Relaxed structures: Cd4S2SeTe

One point defect at a time was put into Cd4S2SeTe: Se-on-S antisite (site 2 of 2); Cd vacancy (next to 1 S and 3 Se); Te vacancy. The perfect cell has 32 atoms. Its lattice was held, and the atoms relaxed.

A neutral Se-on-S antisite (site 2 of 2) in Cd4S2SeTe (R3m), 32-atom cell, relaxed in PBEsol (GPAW):
{"group": "R3m", "cell": {"a": 8.536, "c": 41.989}, "sites": [["Cd", "3a", 0, 0, 0.2534], ["Cd", "3a", 0, 0, 0.4944], ["Cd", "3a", 0, 0, 0.7509], ["Cd", "3a", 0, 0, 0.9999], ["Cd", "9b", 0, 0.5, 0.7504], ["Cd", "9b", 0.0002, 0.5001, 0.4943], ["Cd", "9b", 0.0009, 0.5004, 0.2562], ["Cd", "9b", 0.1709, 0.3418, 0.3336], ["S", "3a", 0, 0, 0.8106], ["S", "9b", 0.1667, 0.3334, 0.1438], ["S", "9b", 0.1671, 0.3342, 0.649], ["Se", "3a", 0, 0, 0.0624], ["Se", "3a", 0, 0, 0.3153], ["Se", "9b", 0.1672, 0.3343, 0.3961], ["Te", "3a", 0, 0, 0.5611], ["Te", "9b", 0.0036, 0.5018, 0.5607]]}

A neutral Cd vacancy (next to 1 S and 3 Se) in Cd4S2SeTe (R3m), 32-atom cell, spin-polarized, relaxed in PBEsol (GPAW):
{"group": "R3m", "cell": {"a": 8.536, "c": 41.989}, "sites": [["Cd", "3a", 0, 0, 0.0015], ["Cd", "3a", 0, 0, 0.2581], ["Cd", "3a", 0, 0, 0.4917], ["Cd", "9b", 0.0003, 0.5002, 0.0033], ["Cd", "9b", 0.0117, 0.5058, 0.4905], ["Cd", "9b", 0.1676, 0.3352, 0.5908], ["Cd", "9b", 0.1735, 0.3469, 0.0815], ["S", "3a", 0, 0, 0.317], ["S", "3a", 0, 0, 0.8063], ["S", "9b", 0.0003, 0.5002, 0.3163], ["S", "9b", 0.0008, 0.5004, 0.8097], ["Se", "3a", 0, 0, 0.0638], ["Se", "9b", 0.1791, 0.3583, 0.3981], ["Te", "3a", 0, 0, 0.5605], ["Te", "9b", 0.1674, 0.3349, 0.8933]]}

A neutral Te vacancy in Cd4S2SeTe (R3m), 32-atom cell, relaxed in PBEsol (GPAW):
{"group": "R3m", "cell": {"a": 8.536, "c": 41.989}, "sites": [["Cd", "3a", 0, 0, 0.2538], ["Cd", "3a", 0, 0, 0.4827], ["Cd", "3a", 0, 0, 0.7513], ["Cd", "3a", 0, 0, 0.9939], ["Cd", "9b", 0.0011, 0.5006, 0.9999], ["Cd", "9b", 0.0054, 0.5027, 0.4992], ["Cd", "9b", 0.0075, 0.5037, 0.7504], ["Cd", "9b", 0.0873, 0.5436, 0.2536], ["S", "3a", 0, 0, 0.3151], ["S", "3a", 0, 0, 0.8116], ["S", "9b", 0.0047, 0.5024, 0.8116], ["S", "9b", 0.0069, 0.5035, 0.3139], ["Se", "3a", 0, 0, 0.0591], ["Se", "9b", 0.0008, 0.5004, 0.0632], ["Te", "9b", 0.0178, 0.5089, 0.5654]]}
